Relaxed structures: Y6ScAlN8

One point defect at a time was put into Y6ScAlN8: N vacancy (site 1 of 4); Y vacancy (site 3 of 4); Sc interstitial. The perfect cell has 32 atoms. Its lattice was held, and the atoms relaxed.

A neutral N vacancy (site 1 of 4) in Y6ScAlN8 (P2/m), 32-atom cell, relaxed in r2SCAN:
31
Lattice="0 -6.7228 0 5.8557 3.3614 0.0167 -1.9204 3.3614 10.9446" pbc="T T T"
Al 3.145 -4.847 0.04
Al 3.145 -1.875 0.04
N 2.074 -3.361 1.167
N 4.836 -1.688 1.224
N 4.836 1.688 1.224
Y 0.981 -4.999 2.655
Y 3.93 -3.361 2.687
Y 0.981 -1.724 2.655
Y 3.923 0 2.653
N 0.002 -3.361 3.996
N 2.918 -1.677 4.044
N 0.027 0 4.027
N 2.918 1.677 4.044
Y 1.954 -3.361 5.497
Y 4.884 -1.678 5.51
Y 1.95 0 5.469
Y 4.884 1.678 5.51
N 0.973 -1.679 6.914
N 3.897 0 6.91
N 0.973 1.679 6.914
N 3.896 3.361 6.908
Y -0.009 0 8.321
Y 2.923 1.685 8.292
Y 2.923 5.037 8.292
Y 0.025 3.361 8.387
N -1.019 -1.691 9.711
N -1.019 1.691 9.711
N 1.927 0 9.82
N 1.957 3.361 9.796
Sc 3.92 0 10.903
Sc 3.913 3.361 10.916

A neutral N vacancy (site 1 of 4) in Y6ScAlN8 (P2/m), 32-atom cell, relaxed in PBEsol:
31
Lattice="0 -6.6805 0 5.8164 3.3403 0.0179 -1.9051 3.3403 10.8648" pbc="T T T"
N 2.017 -3.34 1.167
N 4.832 -1.677 1.228
N 4.832 1.677 1.228
Y 0.97 -4.968 2.643
Y 3.896 -3.34 2.64
Y 0.97 -1.712 2.643
Y 3.898 0 2.614
N 0.008 -3.34 3.974
N 2.908 -1.666 4.015
N 0.028 0 4.004
N 2.908 1.666 4.015
Y 1.951 0 5.43
Y 4.858 1.668 5.464
Y 1.955 3.34 5.456
Y 4.858 5.013 5.464
N 0.987 -1.668 6.865
N 3.89 0 6.874
N 0.987 1.668 6.865
N 3.885 3.34 6.869
Y 0.007 0 8.242
Y 2.915 1.677 8.248
Y 2.915 5.004 8.248
Y 0.035 3.34 8.308
N -0.923 -1.679 9.691
N 1.913 0 9.734
N -0.923 1.679 9.691
N 1.95 3.34 9.709
Al 1.067 -1.502 10.838
Sc 3.854 0 10.849
Al 1.067 1.502 10.838
Sc 3.89 3.34 10.865

A neutral N vacancy (site 1 of 4) in Y6ScAlN8 (P2/m), 32-atom cell, relaxed in r2SCAN+D3(BJ)-ATM:
31
Lattice="0 -6.7108 0 5.8403 3.3554 0.0168 -1.9151 3.3554 10.9253" pbc="T T T"
Al 3.112 -4.843 0.028
Al 3.112 -1.868 0.028
N 2.059 -3.355 1.165
N 4.82 -1.685 1.22
N 4.82 1.685 1.22
Y 0.976 -4.991 2.649
Y 0.976 -1.72 2.649
Y 3.908 0 2.642
Y 3.916 -3.355 2.676
N 0.002 -3.355 3.99
N 2.91 -1.674 4.037
N 0.026 0 4.02
N 2.91 1.674 4.037
Y 4.872 -1.675 5.499
Y 1.947 0 5.46
Y 4.872 1.675 5.499
Y 1.95 3.355 5.487
N 0.975 -1.676 6.902
N 3.892 0 6.901
N 0.975 1.676 6.902
N 3.89 3.355 6.899
Y -0.004 0 8.304
Y 2.919 1.682 8.282
Y 2.919 5.028 8.282
Y 0.029 3.355 8.37
N -0.995 -1.688 9.707
N -0.995 1.688 9.707
N 1.922 0 9.8
N 1.953 3.355 9.776
Sc 3.907 0 10.89
Sc 3.905 3.355 10.903

A neutral Y vacancy (site 3 of 4) in Y6ScAlN8 (P2/m), 32-atom cell, relaxed in r2SCAN:
31
Lattice="0 -6.7228 0 5.8557 3.3614 0.0167 -1.9204 3.3614 10.9446" pbc="T T T"
N 4.863 -1.681 1.186
N 1.967 -3.453 1.263
N 1.967 0.091 1.263
N 4.998 1.681 1.311
Y 0.986 -5.042 2.643
Y 3.908 -3.39 2.591
Y 1.043 -1.681 2.588
Y 3.908 0.028 2.591
N 0.015 -3.342 4.028
N 2.938 -1.681 4.017
N 0.015 -0.02 4.028
N 2.933 1.681 4.079
Y 4.879 -1.681 5.439
Y 1.967 0.024 5.54
Y 1.967 3.338 5.54
Y 4.853 1.681 5.553
N 3.947 -0.113 6.82
N 0.853 1.681 6.796
N 3.947 3.474 6.82
N 0.963 -1.681 6.928
Y 0.005 0.021 8.342
Y 0.005 3.34 8.342
Y 2.904 5.042 8.329
N -1.08 1.681 9.636
N -0.791 -1.681 9.841
N 1.853 -0.057 9.964
N 1.853 3.418 9.964
Al 1.487 1.681 10.796
Sc -1.894 -3.356 10.883
Al 0.832 -1.681 10.922
Sc -1.894 -0.006 10.883

A neutral Y vacancy (site 3 of 4) in Y6ScAlN8 (P2/m), 32-atom cell, relaxed in PBEsol:
31
Lattice="0 -6.6805 0 5.8164 3.3403 0.0179 -1.9051 3.3403 10.8648" pbc="T T T"
N 1.97 -3.385 1.238
N 4.833 -1.67 1.195
N 1.97 0.044 1.238
N 4.936 1.67 1.291
Y 0.992 -5.01 2.595
Y 3.888 -3.363 2.583
Y 1.025 -1.67 2.563
Y 3.888 0.023 2.583
N 0.024 -3.323 3.995
N 2.917 -1.67 3.995
N 0.024 -0.017 3.995
N 2.919 1.67 4.049
Y 4.858 -1.67 5.401
Y 1.961 0.022 5.493
Y 4.831 1.67 5.515
Y 1.961 3.318 5.493
N 0.856 1.67 6.749
N 3.931 -0.113 6.773
N 3.931 3.453 6.773
N 0.967 -1.67 6.88
Y 0.024 0.021 8.287
Y 0.024 3.319 8.287
Y 2.902 5.01 8.264
N -1.043 1.67 9.58
N -0.794 -1.67 9.779
N 1.844 -0.062 9.886
N 1.844 3.402 9.886
Al 0.886 -1.67 10.833
Sc 3.898 0.028 10.809
Al 1.327 1.67 10.787
Sc 3.898 3.312 10.809

A neutral Y vacancy (site 3 of 4) in Y6ScAlN8 (P2/m), 32-atom cell, relaxed in r2SCAN+D3(BJ)-ATM:
31
Lattice="0 -6.7108 0 5.8403 3.3554 0.0168 -1.9151 3.3554 10.9253" pbc="T T T"
N 4.847 -1.678 1.185
N 1.966 -3.439 1.255
N 1.966 0.083 1.255
N 4.976 1.678 1.303
Y 0.986 -5.033 2.632
Y 3.899 -3.383 2.589
Y 1.038 -1.678 2.579
Y 3.899 0.027 2.589
N 0.017 -3.336 4.019
N 2.93 -1.678 4.012
N 0.017 -0.019 4.019
N 2.926 1.678 4.071
Y 4.869 -1.678 5.429
Y 1.963 0.023 5.53
Y 4.842 1.678 5.545
Y 1.963 3.332 5.53
N 3.938 -0.112 6.811
N 0.855 1.678 6.786
N 3.938 3.467 6.811
N 0.963 -1.678 6.916
Y 0.009 0.021 8.329
Y 0.009 3.334 8.329
Y 2.9 5.033 8.315
N -1.068 1.678 9.624
N -0.789 -1.678 9.826
N 1.848 -0.056 9.946
N 1.848 3.411 9.946
Al 1.453 1.678 10.791
Sc -1.897 -3.344 10.86
Al 0.842 -1.678 10.902
Sc -1.897 -0.011 10.86

A neutral Sc interstitial in Y6ScAlN8 (P2/m), 32-atom cell, relaxed in r2SCAN:
33
Lattice="0 -6.7228 0 5.8557 3.3614 0.0167 -1.9204 3.3614 10.9446" pbc="T T T"
Sc 0.016 -6.633 0.043
Sc 3.063 -1.424 0.127
Sc 5.654 0.063 0.121
Al 3.276 1.24 0.269
N 1.974 -3.276 1.246
N 2.061 0.112 1.243
N 4.914 -1.627 1.273
N 4.848 1.707 1.254
Y 1.027 -4.978 2.677
Y 3.934 -3.311 2.69
Y 1.009 -1.611 2.7
Y 3.956 0.038 2.807
N 0.034 0.067 4.039
N 0.048 -3.286 4.059
N 2.948 -1.622 4.069
N 2.962 1.746 4.078
Y -0.954 -4.955 5.438
Y -0.953 -1.628 5.446
Y 1.983 -3.292 5.473
Y 2.002 0.069 5.456
N 1.019 -1.627 6.896
N 1.023 1.789 6.881
N 3.894 3.437 6.886
N 3.935 0.076 6.96
Y -0.003 0.115 7.94
Y 0.036 -3.276 8.303
Y 2.945 -1.603 8.304
Y 2.958 1.749 8.279
N -0.905 -1.526 9.738
N 1.901 0.056 9.762
N -0.811 1.551 9.762
N 1.98 3.467 9.802
Al 0.182 -0.177 10.407

A neutral Sc interstitial in Y6ScAlN8 (P2/m), 32-atom cell, relaxed in PBEsol:
33
Lattice="0 -6.6805 0 5.8164 3.3403 0.0179 -1.9051 3.3403 10.8648" pbc="T T T"
Sc 0.018 -6.595 0.04
Sc 3.042 -1.414 0.127
Sc 5.616 0.066 0.12
Al 3.251 1.239 0.273
N 1.964 -3.258 1.249
N 2.034 0.102 1.243
N 4.881 -1.614 1.264
N 4.831 1.702 1.255
Y 1.019 -4.946 2.66
Y 3.909 -3.287 2.674
Y 1.003 -1.6 2.681
Y 3.93 0.039 2.787
N 0.048 -3.267 4.032
N 2.93 -1.612 4.042
N 0.034 0.068 4.012
N 2.942 1.736 4.049
Y -0.947 -4.924 5.399
Y 1.97 -3.27 5.432
Y -0.945 -1.618 5.407
Y 1.989 0.068 5.417
N 1.013 -1.617 6.845
N 1.018 1.778 6.829
N 3.868 3.415 6.834
N 3.91 0.075 6.906
Y -0.004 0.114 7.882
Y 0.037 -3.257 8.24
Y 2.928 -1.594 8.242
Y 2.939 1.737 8.218
N -0.905 -1.529 9.663
N 1.908 0.057 9.689
N -0.81 1.552 9.688
N 1.973 3.438 9.723
Al 0.185 -0.178 10.327

A neutral Sc interstitial in Y6ScAlN8 (P2/m), 32-atom cell, relaxed in r2SCAN+D3(BJ)-ATM:
33
Lattice="0 -6.7108 0 5.8403 3.3554 0.0168 -1.9151 3.3554 10.9253" pbc="T T T"
Sc 0.017 -6.624 0.043
Sc 3.055 -1.42 0.128
Sc 5.638 0.064 0.123
Al 3.262 1.244 0.265
N 1.969 -3.272 1.244
N 2.052 0.112 1.24
N 4.901 -1.624 1.27
N 4.835 1.706 1.251
Y 1.024 -4.969 2.672
Y 3.923 -3.304 2.685
Y 1.005 -1.607 2.694
Y 3.945 0.039 2.801
N 0.034 0.066 4.032
N 0.047 -3.281 4.052
N 2.94 -1.619 4.061
N 2.954 1.743 4.071
Y -0.951 -4.946 5.429
Y -0.95 -1.626 5.437
Y 1.997 0.068 5.446
Y 1.978 -3.286 5.463
N 1.017 -1.625 6.884
N 3.926 0.075 6.948
N 1.022 1.785 6.87
N 3.884 3.429 6.875
Y -0.001 0.113 7.926
Y 0.037 -3.272 8.289
Y 2.939 -1.601 8.29
Y 2.951 1.745 8.266
N -0.898 -1.525 9.723
N 1.898 0.053 9.746
N -0.808 1.549 9.746
N 1.975 3.461 9.783
Al 0.18 -0.17 10.387
